Crystal record: Gd2Ag3Cd8 (I-42m)

The starting structure is that of Ag5Cd8 (I-43m), with the Ag on one of its sites replaced by Gd.

VASP relaxed the atoms and the lattice in PBE+U, with PBE PAW potentials (Ag, Cd, Gd), a 520 eV cutoff, Gaussian smearing of 0.1 eV, U = 6 eV on Gd f and 4×4×4 k-points along the computed cell's own vectors. The spins are collinear and spin–orbit coupling is left out, so no moment has an orbital part. An atom's moment is the part within a sphere round it, so the atoms' moments needn't add up to the cell's. In a test, a search of spin orders like the one below ended with antiparallel spins for three in four known antiferromagnets, and with parallel ones for seven in eight ferromagnets.

Computing times, on virtual CPUs of a shared server
Method | k-points | Work | Runs | Total CPU time
PBE+U (VASP) | 4×4×4 | 1 cell of 26 atoms, relaxed | 8 | 48 h
A total includes any relaxation, mostly from another method's geometry, and further runs for band edges, spin states, other properties or references, whose cells and meshes can differ.

The relaxed crystal lies within 0.1 Å of the higher symmetry I-43m. In a test of crystals so near a higher symmetry, about one in twenty had stopped over 1 meV per atom short of its minimum. The PBE+U formation energy is against the pure elements, each relaxed by the same method, and has no fitted corrections. In a test on known compounds, such values lay typically 0.05 eV per atom from measured enthalpies, and over 0.18 in one case of ten. It doesn't show whether the crystal is stable against other compounds.

The crystal is tetragonal (I-42m). Its 26-atom cell in extended XYZ format, in Å:
26
Lattice="-5.3261 5.3261 5.3461 5.3261 -5.3261 5.3461 5.3261 5.3261 -5.3461" pbc="T T T"
Ag 3.578 0 0
Ag 0 0 7.106
Ag 0 3.578 0
Ag 0 0 3.586
Ag 7.074 0 0
Ag 0 7.074 0
Cd 3.624 -0.171 7.054
Cd 5.497 1.702 1.708
Cd -0.171 3.624 7.054
Cd 3.623 3.623 0.178
Cd -3.854 3.854 3.873
Cd 1.473 1.473 1.473
Cd 1.702 5.497 1.708
Cd -1.703 1.703 5.168
Cd 1.702 5.155 -1.708
Cd 1.703 1.703 5.524
Cd 0.171 3.624 3.638
Cd 1.703 -1.703 5.168
Cd 5.155 1.702 -1.708
Cd 3.854 3.854 6.819
Cd 3.854 -3.854 3.873
Cd 3.624 0.171 3.638
Gd 1.781 1.781 -1.784
Gd 3.545 3.545 3.562
Gd 3.545 -3.545 7.13
Gd -3.545 3.545 7.13

Spin moments in μB, in the same order of atoms:
PBE+U: 0.00 0.00 0.00 0.00 0.00 0.00 0.01 0.01 0.01 0.00 0.00 0.00 0.01 0.00 −0.01 0.00 −0.01 0.00 −0.01 0.00 0.00 −0.01 6.99 6.99 −6.99 −6.99

Property | Method and value
Net spin moment of the 26-atom cell | PBE+U gives 0.00 μB
Formation energy | PBE+U gives −0.116 eV/atom
Volume | PBE+U gives 23.33 Å³ per atom

In PBE+U the state given has antiparallel spins that cancel, and no gap or one of under 0.1 eV. Its spins started with sizes of 7 μB on Gd. The crystal was first relaxed from a start with parallel spins, and two other patterns of signs were then tried at that geometry. The lower lay 9 meV per atom of Gd below the first state, so it was relaxed in its turn and is the one given. The first had parallel spins, with a net moment of 29.19 μB for this cell. So small a difference leaves the true order open. The relaxation kept the symmetry of the atoms and their starting spins. Any distortions of under 0.02 Å were then averaged out. The crystal started in the space group I-43m and ended in I-42m. That change may belong to this one state at 0 K, and need not be seen in a sample.